Relaxed structures: YInSi2O7

In YInSi2O7, every In atom was replaced by Sc or Lu. Each began in the structure of YInSi2O7, and the atoms and the lattice relaxed within its symmetry.

YInSi2O7 (C2), relaxed in rSCAN (GPAW):
{"group": "C2", "cell": {"a": 6.771, "b": 8.758, "c": 4.713, "beta": 101.63}, "sites": [["In", "2a", 0, 0.3128, 0], ["O", "2b", 0, 0.9671, 0.5], ["O", "4c", 0.1171, 0.5052, 0.2823], ["O", "4c", 0.2214, 0.1559, 0.2256], ["O", "4c", 0.2492, 0.3498, 0.7838], ["Si", "4c", 0.2195, 0.9986, 0.4134], ["Y", "2a", 0, 0.7012, 0]]}

YScSi2O7 (C2), relaxed in rSCAN (GPAW):
{"group": "C2", "cell": {"a": 6.713, "b": 8.666, "c": 4.69, "beta": 101.67}, "sites": [["O", "2b", 0, 0.9592, 0.5], ["O", "4c", 0.1157, 0.5038, 0.2791], ["O", "4c", 0.2147, 0.158, 0.226], ["O", "4c", 0.2431, 0.3508, 0.7876], ["Sc", "2a", 0, 0.3148, 0], ["Si", "4c", 0.2205, 0.9985, 0.4138], ["Y", "2a", 0, 0.7036, 0]]}

YLuSi2O7 (C2), relaxed in rSCAN (GPAW):
{"group": "C2", "cell": {"a": 6.826, "b": 8.895, "c": 4.736, "beta": 101.93}, "sites": [["Lu", "2a", 0, 0.3095, 0], ["O", "2b", 0, 0.9868, 0.5], ["O", "4c", 0.117, 0.5016, 0.2838], ["O", "4c", 0.2301, 0.1522, 0.2227], ["O", "4c", 0.2427, 0.8503, 0.219], ["Si", "4c", 0.2196, 0.9996, 0.4124], ["Y", "2a", 0, 0.6963, 0]]}
